Relaxed structures: Sr2HfTiO6

In Sr2HfTiO6, a fraction x of the Sr atoms was replaced by Pb. Every composition used one cell of 10 atoms with 2 of these sites, and the atoms and the lattice relaxed.

SrPbHfTiO6 (I-4), relaxed in LDA (VASP):
{"group": "I-4", "cell": {"a": 5.568, "c": 8.008}, "sites": [["Hf", "2a", 0, 0, 0], ["O", "4e", 0, 0, 0.2561], ["O", "8g", 0.201, 0.2856, 0.4979], ["Pb", "2d", 0, 0.5, 0.75], ["Sr", "2c", 0, 0.5, 0.25], ["Ti", "2b", 0, 0, 0.5]]}

Pb2HfTiO6 (I4/m), unstable to distortion according to a learned potential, relaxed in LDA (VASP):
{"group": "I4/m", "cell": {"a": 5.59, "c": 8.022}, "sites": [["Hf", "2a", 0, 0, 0], ["O", "4e", 0, 0, 0.2563], ["O", "8h", 0.2038, 0.2827, 0.5], ["Pb", "4d", 0, 0.5, 0.25], ["Ti", "2b", 0, 0, 0.5]]}
